Computed properties of TiSn2Se6 (P-31m)

TiSn2Se6 was built from TiSn2S6 (P-31m; itself made from SnS2 by substitution) by replacing S by Se.

How was it computed?
Structure relaxed by r2SCAN+D3(BJ) in our DFT code. Also run on that structure: mTASK (VASP). Relaxed separately: rVV10 (our DFT code) and the hybrid HSE06+D3(BJ) (our DFT code).

Computing times, on virtual CPUs of a shared AMD EPYC server
Method | k-points | One run
r2SCAN+D3(BJ) (our DFT code) | 6×6×6 | 58 s on 1 CPU
rVV10 (our DFT code) | 6×6×6 | 49 s on 1 CPU
MS2 (VASP) | 6×6×6 | not given
mTASK (VASP) | 6×6×6 | not given
HSE06+D3(BJ) (our DFT code) | 6×6×6 | 52 s on 8 CPUs
PBEsol+DMFT (w2dynamics) | 6×6×6 | not given
One run is the wall time to compute the 9-atom cell from scratch, at fixed geometry with those k-points, plus any analysis of its bands, orbitals and charges, which differs between methods. DMFT's k-points and times are for primitive cells, which can have fewer atoms, and one run covers its bands and all the iterations of its loop.

HSE06+D3(BJ) (our DFT code): In tests on layered crystals, this functional made a layer's own lattice about 1% too small, and put the layers about 3% too close. mTASK is a more strongly nonlocal form of the meta-GGA TASK, made for the gaps of low-dimensional materials. The density of states is a broadened average over interpolated bands, and can be 20% or more from the value at the Fermi level itself.

Where are the atoms?
The crystal is trigonal (P-31m). Its primitive cell in extended XYZ format, in Å:
9
Lattice="6.5312 0 0 -3.2656 5.6562 0 0 0 6.1267" pbc="T T T"
Se -1.046 1.813 1.538
Se 1.046 1.813 4.589
Se 2.219 3.844 1.538
Se -2.219 3.844 4.589
Se 2.093 0 1.538
Se 4.438 0 4.589
Ti 0 0 0
Sn 3.266 1.885 0
Sn 0 3.771 0

What is known of its stability?
At 0 K, r2SCAN+D3(BJ) finds it unstable, with imaginary vibration at the zone centre (down to 58i cm⁻¹), though local-orbital LDA in the program CP2K finds no imaginary vibration at the zone centre.

What does the calculation predict?
Property | r2SCAN+D3(BJ) | rVV10 | mTASK | HSE06+D3(BJ)
Band gap (eV) | 0.00 | 0.00 | 0.40 | n/a
Formation energy (eV/atom) | −0.656 | −0.500 | n/a | −0.646
Volume per atom (Å³) | 25.15 | 25.71 | n/a | 23.61
Bulk modulus (GPa) | n/a | 38 | n/a | 41
Density of states at E_F (states/eV per atom) | 0.17 | 0.53 | n/a | n/a
Shear modulus (GPa) | n/a | 15 | n/a | 24

It has no band gap in r2SCAN+D3(BJ), and the states at the Fermi level are mainly Se p and Ti d. The hybrid MN12-SX in the program VASP has no result, as it failed a test of convergence. Dynamical mean-field theory (PBEsol+DMFT in w2dynamics; U = 3.7 eV and J = 0.57 eV on Ti d; a static U of 3 eV on Se p) describes the paramagnet at 600 K. Such results depend on U and J, and some true Mott insulators stay metals. The paramagnet is a Fermi liquid. It has a mass enhancement of 1.1 and no large unscreened d moment.